Relaxed structures: Bi4Sb2Te9

Sheets with different numbers of (001) layers were taken from layered Bi4Sb2Te9, stacked as in the bulk. Indices refer to the conventional cell of the ordered crystal (C2/m). On the hexagonal axes of the simpler crystal in which Sb and Bi aren't told apart, (001) is of the type {0001}. Each sheet stands free in vacuum, and its atoms and in-plane lattice relaxed.

Bi4Sb2Te9 (C2/m), relaxed in r2SCAN+D3(BJ):
{"group": "C2/m", "cell": {"a": 22.652, "b": 4.346, "c": 10.806, "beta": 103.65}, "sites": [["Bi", "4i", 0.1323, 0.5, 0.1953], ["Bi", "4i", 0.2003, 0.5, 0.8075], ["Sb", "4i", 0.033, 0, 0.8107], ["Te", "2b", 0, 0.5, 0], ["Te", "4i", 0.0683, 0.5, 0.6515], ["Te", "4i", 0.0913, 0, 0.3564], ["Te", "4i", 0.1659, 0, 0.0015], ["Te", "4i", 0.2368, 0, 0.6413]]}

Bi4Sb2Te9 (C2/m), relaxed in rVV10:
{"group": "C2/m", "cell": {"a": 23.175, "b": 4.447, "c": 10.703, "beta": 104.07}, "sites": [["Bi", "4i", 0.1328, 0.5, 0.2007], ["Bi", "4i", 0.1998, 0.5, 0.8027], ["Sb", "4i", 0.0325, 0, 0.8046], ["Te", "2b", 0, 0.5, 0], ["Te", "4i", 0.0678, 0.5, 0.6413], ["Te", "4i", 0.0929, 0, 0.3668], ["Te", "4i", 0.1659, 0, 0.0017], ["Te", "4i", 0.2358, 0, 0.6321]]}

A sheet of Bi4Sb2Te9 (C2/m), 1 layer, relaxed in r2SCAN+D3(BJ):
15
Lattice="4.3402 0 0 -2.1701 11.2777 0 0 0 20.6392" pbc="T T F"
Te 0 6.262 6.535
Te 2.17 2.417 6.636
Te 2.17 10.111 6.582
Sb 0 1.225 8.31
Bi 2.17 5.016 8.274
Bi 0 8.786 8.278
Te 2.17 0 10.32
Te 0 3.75 10.325
Te 2.17 7.528 10.314
Sb 2.17 10.052 12.329
Bi 2.17 2.491 12.361
Bi 0 6.261 12.365
Te 0 8.861 14.003
Te 0 1.166 14.057
Te 2.17 5.015 14.105

A sheet of Bi4Sb2Te9 (C2/m), 1 layer, relaxed in rVV10:
15
Lattice="4.4158 0 0 -2.2079 11.4661 0 0 0 20.6392" pbc="T T F"
Te 0 6.366 6.468
Te 2.208 10.274 6.511
Te 2.208 2.463 6.562
Bi 2.208 5.097 8.236
Bi 0 8.93 8.235
Sb 0 1.249 8.269
Te 2.208 0 10.32
Te 0 3.815 10.326
Te 2.208 7.651 10.314
Bi 2.208 2.536 12.404
Bi 0 6.37 12.403
Sb 2.208 10.218 12.37
Te 0 1.193 14.128
Te 0 9.003 14.077
Te 2.208 5.101 14.171

A sheet of Bi4Sb2Te9 (C2/m), 2 layers, relaxed in r2SCAN+D3(BJ):
30
Lattice="4.3488 0 0 -2.1744 11.2956 0 0 0 31.0199" pbc="T T F"
Te 0 6.263 6.509
Te 2.174 10.124 6.548
Te 2.174 2.413 6.613
Bi 2.174 5.02 8.245
Bi 0 8.8 8.236
Sb 0 1.225 8.279
Te 0 3.742 10.292
Te 2.174 7.538 10.272
Te 0 11.288 10.288
Bi 2.174 2.49 12.326
Bi 0 6.275 12.306
Sb 2.174 10.067 12.277
Te 0 1.16 14.025
Te 0 8.862 13.951
Te 2.174 5.032 14.053
Te 0 3.728 16.967
Te 2.174 7.599 16.995
Te 0 11.193 17.069
Bi 2.174 2.484 18.714
Bi 0 6.269 18.694
Sb 2.174 9.988 18.743
Te 0 1.221 20.748
Te 2.174 5.018 20.728
Te 0 8.767 20.732
Sb 2.174 7.534 22.741
Bi 0 3.739 22.775
Bi 0 11.255 22.784
Te 0 6.346 24.407
Te 2.174 2.496 24.511
Te 2.174 9.931 24.471

A sheet of Bi4Sb2Te9 (C2/m), 2 layers, relaxed in rVV10:
30
Lattice="4.4359 0 0 -2.2179 11.5205 0 0 0 31.0199" pbc="T T F"
Te 0 6.385 6.488
Te 2.218 10.319 6.522
Te 2.218 2.463 6.587
Bi 2.218 5.118 8.247
Bi 0 8.973 8.232
Sb 0 1.251 8.278
Te 0 3.814 10.331
Te 2.218 7.684 10.307
Te 0 11.505 10.331
Bi 2.218 2.541 12.398
Bi 0 6.402 12.373
Sb 2.218 10.263 12.36
Te 0 1.193 14.137
Te 0 9.021 14.067
Te 2.218 5.129 14.155
Te 0 3.804 16.865
Te 2.218 7.74 16.883
Te 0 11.433 16.953
Bi 2.218 2.532 18.646
Bi 0 6.392 18.622
Sb 2.218 10.191 18.66
Te 0 1.25 20.713
Te 2.218 5.12 20.689
Te 0 8.95 20.689
Sb 2.218 7.683 22.742
Bi 0 3.815 22.773
Bi 0 11.481 22.788
Te 0 6.47 24.433
Te 2.218 2.548 24.532
Te 2.218 10.135 24.498
